Relaxed structures: YNbO4

In YNbO4, one Y atom in 4 was replaced by Ru or Sb. All runs used one cell of 24 atoms, in which the atoms and the lattice relaxed.

YNbO4 (C2/c), relaxed in TM (VASP):
{"group": "C2/c", "cell": {"a": 7.087, "b": 10.971, "c": 5.094, "beta": 131.86}, "sites": [["Nb", "4e", 0, 0.3912, 0.25], ["O", "8f", 0.1618, 0.2885, 0.1632], ["O", "8f", 0.2475, 0.4679, 0.7022], ["Y", "4e", 0, 0.1281, 0.75]]}

Ru substituting for Y in YNbO4 (C2/c), 1 in 4, spin-polarized, relaxed in HSE06 (our DFT code):
24
Lattice="0.1612 -5.4677 3.7806 0.1612 5.4677 3.7806 -6.992 0 0.0075" pbc="T T T"
O -2.484 -0.34 0.788
Nb -4.33 1.16 0.95
O -6.175 -0.34 1.112
O -4.594 -2.284 2.476
O -1.083 3.166 2.528
O -4.136 0.387 2.706
Y -2.52 -1.409 2.843
Nb -6.001 -1.157 2.841
Y -5.978 4.059 2.838
O -0.86 0.341 3.009
O -0.423 -2.302 3.145
O -3.904 3.183 3.204
O -2.765 -3.166 4.405
O -6.213 2.253 4.403
O -5.791 -0.367 4.563
Y -0.673 -4.052 4.727
Nb -0.673 1.156 4.727
Ru -4.169 1.422 4.73
O -2.546 -0.367 4.898
O -5.573 -3.166 5.056
O -2.124 2.253 5.058
O -0.485 0.341 6.445
Nb -2.336 -1.157 6.62
O -4.201 0.387 6.755

Ru substituting for Y in YNbO4 (C2/c), 1 in 4, spin-polarized, relaxed in PBEsol (our DFT code):
24
Lattice="0.158 -5.4317 3.7763 0.158 5.4317 3.7763 -6.9599 0 0.0121" pbc="T T T"
O -2.488 -0.326 0.806
Nb -4.31 1.146 0.952
O -6.133 -0.326 1.097
O -4.569 -2.29 2.471
O -1.069 3.118 2.54
O -4.133 0.377 2.727
Y -2.512 -1.402 2.843
Nb -5.979 -1.144 2.841
Y -5.951 4.03 2.837
O -0.847 0.324 2.987
O -0.434 -2.314 3.128
O -3.894 3.142 3.209
O -2.747 -3.12 4.409
O -6.172 2.252 4.4
O -5.786 -0.353 4.577
Y -0.673 -4.022 4.722
Nb -0.673 1.141 4.722
Ru -4.152 1.43 4.728
O -2.519 -0.353 4.879
O -5.558 -3.12 5.047
O -2.133 2.252 5.055
O -0.498 0.324 6.457
Nb -2.326 -1.144 6.615
O -4.172 0.377 6.729

Ru substituting for Y in YNbO4 (C2/c), 1 in 4, spin-polarized, relaxed in r2SCAN (our DFT code):
24
Lattice="0.1542 -5.4697 3.778 0.1542 5.4697 3.778 -7.0393 0 0.0225" pbc="T T T"
O -2.494 -0.339 0.788
Nb -4.361 1.182 0.959
O -6.228 -0.339 1.129
O -4.619 -2.302 2.488
O -1.085 3.149 2.539
O -4.159 0.387 2.71
Y -2.543 -1.405 2.846
Y -6.025 4.065 2.849
Nb -6.047 -1.179 2.852
O -0.882 0.338 3.014
O -0.443 -2.321 3.134
O -3.949 3.168 3.207
O -2.782 -3.15 4.418
O -6.254 2.27 4.417
O -5.826 -0.364 4.567
Y -0.687 -4.06 4.725
Nb -0.687 1.178 4.725
Ru -4.207 1.42 4.737
O -2.588 -0.364 4.906
O -5.632 -3.15 5.055
O -2.159 2.27 5.056
O -0.492 0.338 6.437
Nb -2.366 -1.179 6.621
O -4.255 0.387 6.763

Ru substituting for Y in YNbO4 (C2/c), 1 in 4, spin-polarized, relaxed in r2SCAN+rVV10 (our DFT code):
24
Lattice="0.1535 -5.4428 3.7692 0.1535 5.4428 3.7692 -7.0172 0 0.0227" pbc="T T T"
O -2.495 -0.333 0.791
Nb -4.347 1.174 0.956
O -6.2 -0.333 1.122
O -4.602 -2.301 2.485
O -1.08 3.123 2.539
O -4.154 0.381 2.71
Y -2.535 -1.399 2.839
Nb -6.028 -1.173 2.847
Y -6.007 4.044 2.843
O -0.873 0.331 3.001
O -0.444 -2.319 3.12
O -3.939 3.142 3.197
O -2.771 -3.124 4.414
O -6.233 2.268 4.41
O -5.816 -0.357 4.562
Y -0.685 -4.039 4.714
Nb -0.685 1.173 4.714
Ru -4.194 1.414 4.726
O -2.572 -0.357 4.889
O -5.616 -3.124 5.037
O -2.155 2.268 5.041
O -0.498 0.331 6.427
Nb -2.36 -1.173 6.605
O -4.234 0.381 6.741

Ru substituting for Y in YNbO4 (C2/c), 1 in 4, spin-polarized, relaxed in TM (VASP):
24
Lattice="0.1504 -5.4619 3.7714 0.1504 5.4619 3.7714 -7.0537 0 0.0301" pbc="T T T"
O -2.494 -0.336 0.788
Nb -4.371 1.195 0.962
O -6.248 -0.336 1.135
O -4.624 -2.315 2.495
O -1.083 3.129 2.545
O -4.164 0.382 2.708
Y -2.551 -1.398 2.844
Nb -6.061 -1.192 2.853
Y -6.041 4.064 2.85
O -0.895 0.333 3.011
O -0.455 -2.333 3.12
O -3.968 3.147 3.2
O -2.785 -3.129 4.423
O -6.267 2.284 4.42
O -5.833 -0.357 4.563
Y -0.694 -4.06 4.718
Nb -0.694 1.192 4.718
Ru -4.221 1.41 4.733
O -2.608 -0.357 4.903
O -5.657 -3.129 5.043
O -2.174 2.284 5.046
O -0.493 0.333 6.425
Nb -2.38 -1.192 6.613
O -4.277 0.382 6.758

Sb substituting for Y in YNbO4 (C2/c), 1 in 4, relaxed in HSE06 (our DFT code):
24
Lattice="0.2152 -5.503 3.8527 0.2152 5.503 3.8527 -6.994 0 -0.092" pbc="T T T"
O -2.403 -0.356 0.793
Nb -4.317 1.104 0.906
O -6.232 -0.356 1.019
O -4.576 -2.307 2.384
O -4.181 0.262 2.603
O -1.059 3.188 2.574
Nb -6.024 -1.097 2.775
Y -2.465 -1.412 2.893
O -0.807 0.363 3.019
O -0.367 -2.315 3.182
O -3.844 3.196 3.28
O -2.718 -3.208 4.434
O -6.207 2.291 4.352
O -5.943 -0.417 4.54
Y -0.605 -4.053 4.804
Nb -0.605 1.087 4.804
Sb -4.102 1.746 4.758
O -2.262 -0.417 4.976
O -5.487 -3.208 5.083
O -1.998 2.291 5.164
Y -5.74 -1.412 6.624
O -0.403 0.363 6.589
Nb -2.181 -1.097 6.742
O -4.023 0.262 6.914

Sb substituting for Y in YNbO4 (C2/c), 1 in 4, relaxed in PBEsol (our DFT code):
24
Lattice="0.1987 -5.4684 3.8389 0.1987 5.4684 3.8389 -6.9682 0 -0.0632" pbc="T T T"
O -2.431 -0.34 0.81
Nb -4.305 1.101 0.92
O -6.18 -0.34 1.031
O -4.559 -2.301 2.424
O -1.062 3.151 2.556
O -4.164 0.283 2.654
Nb -5.996 -1.098 2.799
Y -5.947 4.058 2.797
Y -2.465 -1.411 2.882
O -0.81 0.345 2.997
O -0.382 -2.318 3.186
O -3.853 3.167 3.255
O -2.72 -3.168 4.427
O -6.198 2.296 4.37
O -5.908 -0.389 4.575
Y -0.623 -4.029 4.791
Nb -0.623 1.075 4.791
Sb -4.107 1.65 4.759
O -2.305 -0.389 4.943
O -5.494 -3.168 5.092
O -2.015 2.296 5.149
O -0.435 0.345 6.585
Nb -2.217 -1.098 6.719
O -4.049 0.283 6.864

Sb substituting for Y in YNbO4 (C2/c), 1 in 4, relaxed in r2SCAN (our DFT code):
24
Lattice="0.2083 -5.509 3.853 0.2083 5.509 3.853 -7.0274 0 -0.0777" pbc="T T T"
O -2.414 -0.356 0.797
Nb -4.34 1.12 0.915
O -6.266 -0.356 1.032
O -4.595 -2.321 2.403
O -4.198 0.267 2.617
O -1.06 3.18 2.578
Nb -6.054 -1.116 2.788
Y -2.482 -1.41 2.898
O -0.828 0.364 3.021
O -0.384 -2.329 3.182
O -3.877 3.187 3.279
O -2.733 -3.198 4.444
O -6.235 2.305 4.372
O -5.971 -0.414 4.554
Y -0.618 -4.06 4.807
Nb -0.618 1.1 4.807
Sb -4.132 1.729 4.768
O -2.293 -0.414 4.981
O -5.531 -3.198 5.091
O -2.028 2.305 5.164
Y -5.781 -1.41 6.638
O -0.408 0.364 6.592
Nb -2.21 -1.116 6.747
O -4.066 0.267 6.918

Sb substituting for Y in YNbO4 (C2/c), 1 in 4, relaxed in r2SCAN+rVV10 (our DFT code):
24
Lattice="0.2052 -5.4814 3.8428 0.2052 5.4814 3.8428 -7.0058 0 -0.0732" pbc="T T T"
O -2.419 -0.349 0.801
Nb -4.327 1.115 0.915
O -6.235 -0.349 1.029
O -4.58 -2.317 2.407
O -4.189 0.271 2.625
O -1.057 3.155 2.575
Nb -6.034 -1.113 2.786
Y -2.478 -1.404 2.889
O -0.822 0.358 3.008
O -0.387 -2.327 3.171
O -3.869 3.164 3.266
O -2.726 -3.172 4.438
O -6.215 2.301 4.367
O -5.954 -0.407 4.553
Y -0.619 -4.038 4.794
Nb -0.619 1.096 4.794
Sb -4.122 1.7 4.758
O -2.291 -0.407 4.963
O -5.518 -3.172 5.078
O -2.029 2.301 5.148
Y -5.766 -1.404 6.626
O -0.416 0.358 6.58
Nb -2.21 -1.113 6.729
O -4.055 0.271 6.891

Sb substituting for Y in YNbO4 (C2/c), 1 in 4, relaxed in TM (VASP):
24
Lattice="0.1932 -5.4923 3.8319 0.1932 5.4923 3.8319 -7.0429 0 -0.049" pbc="T T T"
O -2.434 -0.35 0.793
Nb -4.354 1.142 0.927
O -6.273 -0.35 1.061
O -4.602 -2.327 2.433
O -4.187 0.296 2.644
O -1.065 3.158 2.567
Nb -6.062 -1.145 2.806
Y -2.501 -1.402 2.883
O -0.857 0.358 3.013
O -0.406 -2.334 3.169
O -3.912 3.165 3.254
O -2.748 -3.171 4.44
O -6.255 2.311 4.389
O -5.95 -0.394 4.557
Y -0.639 -4.059 4.784
Nb -0.639 1.121 4.784
Sb -4.16 1.635 4.759
O -2.371 -0.394 4.962
O -5.573 -3.171 5.079
O -2.065 2.311 5.13
Y -5.819 -1.402 6.635
O -0.421 0.358 6.555
Nb -2.258 -1.145 6.713
O -4.133 0.296 6.875
